Relaxed structures: Li2HfF6

In Li2HfF6, every Hf atom was replaced by Ti or Zr. Each began in the structure of Li2HfF6, and the atoms and the lattice relaxed within its symmetry.

Li2HfF6 (P-31m), relaxed in r2SCAN (VASP):
{"group": "P-31m", "cell": {"a": 4.915, "c": 4.598}, "sites": [["F", "6k", 0, 0.3292, 0.2443], ["Hf", "1b", 0, 0, 0.5], ["Li", "2c", "1/3", "2/3", 0]]}

Li2HfF6 (P-31m), relaxed in LAK (VASP):
{"group": "P-31m", "cell": {"a": 4.912, "c": 4.608}, "sites": [["F", "6k", 0, 0.3309, 0.2438], ["Hf", "1b", 0, 0, 0.5], ["Li", "2c", "1/3", "2/3", 0]]}

Li2HfF6 (P-31m), relaxed in r2SCAN-L (VASP):
{"group": "P-31m", "cell": {"a": 4.913, "c": 4.607}, "sites": [["F", "6k", 0, 0.3303, 0.2439], ["Hf", "1b", 0, 0, 0.5], ["Li", "2c", "1/3", "2/3", 0]]}

Li2TiF6 (P-31m), relaxed in r2SCAN (VASP):
{"group": "P-31m", "cell": {"a": 4.841, "c": 4.425}, "sites": [["F", "6k", 0, 0.3169, 0.2528], ["Li", "2c", "1/3", "2/3", 0], ["Ti", "1b", 0, 0, 0.5]]}

Li2TiF6 (P-31m), relaxed in LAK (VASP):
{"group": "P-31m", "cell": {"a": 4.84, "c": 4.441}, "sites": [["F", "6k", 0, 0.3188, 0.2521], ["Li", "2c", "1/3", "2/3", 0], ["Ti", "1b", 0, 0, 0.5]]}

Li2TiF6 (P-31m), relaxed in r2SCAN-L (VASP):
{"group": "P-31m", "cell": {"a": 4.845, "c": 4.408}, "sites": [["F", "6k", 0, 0.3174, 0.2523], ["Li", "2c", "1/3", "2/3", 0], ["Ti", "1b", 0, 0, 0.5]]}

Li2ZrF6 (P-31m), relaxed in r2SCAN (VASP):
{"group": "P-31m", "cell": {"a": 4.938, "c": 4.632}, "sites": [["F", "6k", 0, 0.3316, 0.2423], ["Li", "2c", "1/3", "2/3", 0], ["Zr", "1b", 0, 0, 0.5]]}

Li2ZrF6 (P-31m), relaxed in r2SCAN-L (VASP):
{"group": "P-31m", "cell": {"a": 4.923, "c": 4.641}, "sites": [["F", "6k", 0, 0.3326, 0.242], ["Li", "2c", "1/3", "2/3", 0], ["Zr", "1b", 0, 0, 0.5]]}

Li2TiF6 (P-31m), held on the lattice of Li2HfF6, relaxed in r2SCAN (VASP):
{"group": "P-31m", "cell": {"a": 4.915, "c": 4.598}, "sites": [["F", "6k", 0, 0.3113, 0.2564], ["Li", "2c", "1/3", "2/3", 0], ["Ti", "1b", 0, 0, 0.5]]}

Li2TiF6 (P-31m), held on the lattice of Li2HfF6, relaxed in PBEsol (VASP):
{"group": "P-31m", "cell": {"a": 4.952, "c": 4.605}, "sites": [["F", "6k", 0, 0.3086, 0.2577], ["Li", "2c", "1/3", "2/3", 0], ["Ti", "1b", 0, 0, 0.5]]}

Li2TiF6 (P-31m), held on the lattice of Li2HfF6, relaxed in r2SCAN-L (VASP):
{"group": "P-31m", "cell": {"a": 4.91, "c": 4.605}, "sites": [["F", "6k", 0, 0.3118, 0.2563], ["Li", "2c", "1/3", "2/3", 0], ["Ti", "1b", 0, 0, 0.5]]}
